Relaxed structures: TiTaNb2N4

One point defect at a time was put into strained TiTaNb2N4: N vacancy (next to 3 Ta and 3 Ti); Ti vacancy. The perfect cell has 32 atoms. Its lattice was held, and the atoms relaxed.

TiTaNb2N4 (P3m1), under +1.5% of biaxial strain in the (0001) plane, relaxed in PBEsol:
{"group": "P3m1", "cell": {"a": 2.99, "c": 10.742}, "sites": [["N", "1b", "1/3", "2/3", 0.2523], ["N", "1b", "1/3", "2/3", 0.5044], ["N", "1b", "1/3", "2/3", 0.7466], ["N", "1b", "1/3", "2/3", 0.9967], ["Nb", "1a", 0, 0, 0.3813], ["Nb", "1c", "2/3", "1/3", 0.1255], ["Ta", "1a", 0, 0, 0.8687], ["Ti", "1c", "2/3", "1/3", 0.6245]]}

TiTaNb2N4 (P3m1), under +1.5% of biaxial strain in the (0001) plane, relaxed in r2SCAN:
{"group": "P3m1", "cell": {"a": 2.99, "c": 10.886}, "sites": [["N", "1b", "1/3", "2/3", 0.2523], ["N", "1b", "1/3", "2/3", 0.5049], ["N", "1b", "1/3", "2/3", 0.7466], ["N", "1b", "1/3", "2/3", 0.9963], ["Nb", "1a", 0, 0, 0.3815], ["Nb", "1c", "2/3", "1/3", 0.1253], ["Ta", "1a", 0, 0, 0.8685], ["Ti", "1c", "2/3", "1/3", 0.6247]]}

A neutral N vacancy (next to 3 Ta and 3 Ti) in TiTaNb2N4 (P3m1), under +1.5% of biaxial strain in the (0001) plane, 32-atom cell, relaxed in PBEsol:
{"group": "P3m1", "cell": {"a": 5.98, "c": 10.742}, "sites": [["N", "1a", 0, 0, 0.0066], ["N", "1a", 0, 0, 0.4876], ["N", "1a", 0, 0, 0.7472], ["N", "3d", 0.0009, 0.5005, 0.4956], ["N", "3d", 0.0012, 0.5006, 0.0035], ["N", "3d", 0.5002, 0.0003, 0.253], ["N", "3d", 0.5003, 0.0005, 0.748], ["Nb", "1b", "1/3", "2/3", 0.6197], ["Nb", "1c", "2/3", "1/3", 0.8752], ["Nb", "3d", 0.1663, 0.3326, 0.8756], ["Nb", "3d", 0.3318, 0.1659, 0.6169], ["Ta", "1b", "1/3", "2/3", 0.1321], ["Ta", "3d", 0.3358, 0.1679, 0.1335], ["Ti", "1c", "2/3", "1/3", 0.3735], ["Ti", "3d", 0.17, 0.34, 0.3756]]}

A neutral N vacancy (next to 3 Ta and 3 Ti) in TiTaNb2N4 (P3m1), under +1.5% of biaxial strain in the (0001) plane, 32-atom cell, relaxed in r2SCAN:
{"group": "P3m1", "cell": {"a": 5.98, "c": 10.886}, "sites": [["N", "1a", 0, 0, 0.0067], ["N", "1a", 0, 0, 0.4882], ["N", "1a", 0, 0, 0.7472], ["N", "3d", 0.0007, 0.5003, 0.4949], ["N", "3d", 0.0016, 0.5008, 0.0043], ["N", "3d", 0.5, 0.0001, 0.2527], ["N", "3d", 0.5003, 0.0005, 0.7479], ["Nb", "1b", "1/3", "2/3", 0.6193], ["Nb", "1c", "2/3", "1/3", 0.8755], ["Nb", "3d", 0.1664, 0.3327, 0.8757], ["Nb", "3d", 0.3318, 0.1659, 0.6168], ["Ta", "1b", "1/3", "2/3", 0.1325], ["Ta", "3d", 0.3359, 0.1679, 0.134], ["Ti", "1c", "2/3", "1/3", 0.3733], ["Ti", "3d", 0.1693, 0.3385, 0.3749]]}

A neutral Ti vacancy in TiTaNb2N4 (P3m1), under +1.5% of biaxial strain in the (0001) plane, 32-atom cell, relaxed in PBEsol:
{"group": "P3m1", "cell": {"a": 5.98, "c": 10.742}, "sites": [["N", "1b", "1/3", "2/3", 0.0045], ["N", "1b", "1/3", "2/3", 0.2564], ["N", "1b", "1/3", "2/3", 0.4923], ["N", "1b", "1/3", "2/3", 0.7463], ["N", "3d", 0.3294, 0.1647, 0.0029], ["N", "3d", 0.3301, 0.1651, 0.7481], ["N", "3d", 0.3467, 0.1733, 0.2509], ["N", "3d", 0.3483, 0.1741, 0.498], ["Nb", "1a", 0, 0, 0.8742], ["Nb", "1c", "2/3", "1/3", 0.6232], ["Nb", "3d", 0.0016, 0.5008, 0.8747], ["Nb", "3d", 0.1659, 0.3318, 0.6141], ["Ta", "1c", "2/3", "1/3", 0.1273], ["Ta", "3d", 0.1657, 0.3314, 0.136], ["Ti", "3d", 0.5079, 0.0158, 0.3755]]}

A neutral Ti vacancy in TiTaNb2N4 (P3m1), under +1.5% of biaxial strain in the (0001) plane, 32-atom cell, relaxed in r2SCAN:
{"group": "P3m1", "cell": {"a": 5.98, "c": 10.886}, "sites": [["N", "1b", "1/3", "2/3", 0.0045], ["N", "1b", "1/3", "2/3", 0.2564], ["N", "1b", "1/3", "2/3", 0.492], ["N", "1b", "1/3", "2/3", 0.7467], ["N", "3d", 0.3299, 0.1649, 0.0033], ["N", "3d", 0.3304, 0.1652, 0.7482], ["N", "3d", 0.3476, 0.1738, 0.2508], ["N", "3d", 0.3494, 0.1747, 0.4977], ["Nb", "1a", 0, 0, 0.8745], ["Nb", "1c", "2/3", "1/3", 0.6227], ["Nb", "3d", 0.0017, 0.5008, 0.8748], ["Nb", "3d", 0.166, 0.3319, 0.6139], ["Ta", "1c", "2/3", "1/3", 0.1277], ["Ta", "3d", 0.1658, 0.3316, 0.1361], ["Ti", "3d", 0.509, 0.018, 0.3753]]}
